Computed properties of Lu4S (R-3m)

This crystal was modelled from Sc4S (R-3m) by replacing Sc by Lu.

How was it computed?
Structure relaxed by r2SCAN in our DFT code. Relaxed separately: the hybrid HSE06 (our DFT code), PBEsol (our DFT code) and the machine-learned potential MACE-MPA-0.

Computing times, on virtual CPUs of a shared AMD EPYC server
Method | k-points | One run
r2SCAN (our DFT code) | 13×13×13 | 2.5 min on 1 CPU
PBEsol (our DFT code) | 13×13×13 | 1.7 min on 1 CPU
MS1 (VASP) | 13×13×13 | not given
r2SCAN+SOC (our DFT code) | 13×13×13 | 1.7 min on 4 CPUs
HSEsol (our DFT code) | 11×11×11 | 49 s on 16 CPUs
HSE06 (our DFT code) | 11×11×11 | 57 s on 16 CPUs
MACE-MPA-0 | n/a | under 1 s on 1 CPU
One run is the wall time to compute the 5-atom cell from scratch, at fixed geometry with those k-points, plus any analysis of its bands, orbitals and charges, which differs between methods.

The formation energy's elemental references include the S8 molecule. HSE06 tends to make a metal's bands too wide and its moments too large, so a GGA is often nearer to measurement. The density of states is a broadened average over interpolated bands, and can be 20% or more from the value at the Fermi level itself.

Where are the atoms?
The crystal is trigonal (R-3m). Its primitive cell in fractional coordinates:
a, b, c = 3.576, 3.576, 12.005 Å; α, β, γ = 98.57°, 98.57°, 60°
S 0 0 0
Lu 0.2062 0.2062 0.6187
Lu 0.7938 0.7938 0.3813
Lu 0.3816 0.3816 0.1448
Lu 0.6184 0.6184 0.8552

What does the calculation predict?
Property | r2SCAN | HSE06 | PBEsol | MACE-MPA-0
Formation energy (eV/atom) | −0.809 | −0.785 | −0.735 | −0.700
Volume per atom (Å³) | 26.19 | 27.03 | 24.91 | 26.22
Bulk modulus (GPa) | n/a | n/a | 57 | 57
Density of states at E_F (states/eV per atom) | 1.04 | 0.88 | 1.06 | n/a
Shear modulus (GPa) | n/a | n/a | 31 | 22
Debye temperature from elasticity (K) | n/a | n/a | 201 | 174
Highest phonon at Γ (cm⁻¹) | 294 | n/a | 311 | 289

It has no band gap in r2SCAN, and the states at the Fermi level are mainly Lu d. It has none in HSEsol or HSE06 either.

What is known of its stability?
At 0 K, r2SCAN finds no imaginary vibration at the zone centre.